Crystal record: Hg4SSe2Te (Pm)

Hg4SSe2Te was derived from Cd4SSe2Te (Pm; itself made from CdSe by substitution) by replacing Cd by Hg.

The geometry is from PBE (VASP, 450 eV cutoff) under symmetry constraints. Values from the machine-learned potential PET-MAD-S 1.6 follow a separate relaxation.

Computing times, on virtual CPUs of a shared server
Method | k-points | One run
PBE (VASP) | 3×5×3 | 98 s on 1 CPU
PET-MAD-S 1.6 | n/a | under 1 s on 1 CPU
One run is the wall time to compute the 8-atom cell from scratch, at fixed geometry with those k-points, plus any analysis of its bands, orbitals and charges, which differs between methods.

The formation energy's elemental references include the S8 molecule.

{"space_group": "Pm (No. 6)", "abc_angstrom": [7.299, 4.451, 7.715], "angles": [90, 90, 90], "sites": [["S", "1a", 0.6187, 0, 0.3258], ["Se", "1b", 0.1238, 0.5, 0.1755], ["Se", "1b", 0.6278, 0.5, 0.837], ["Hg", "1b", 0.4997, 0.5, 0.1713], ["Hg", "1b", 0.9996, 0.5, 0.8497], ["Hg", "1a", 0.5221, 0, 0.6554], ["Hg", "1a", 0.9746, 0, 0.3239], ["Te", "1a", 0.1303, 0, 0.6614]]}

Property | Method and value
Formation energy (eV/atom) | PBE gives −0.150, PET-MAD-S 1.6 gives −0.219
Volume per atom (Å³) | PBE gives 31.33, PET-MAD-S 1.6 gives 30.22

It has no band gap in PBE.

At 0 K, PET-MAD-S 1.6 finds a vibration that is very soft or unstable.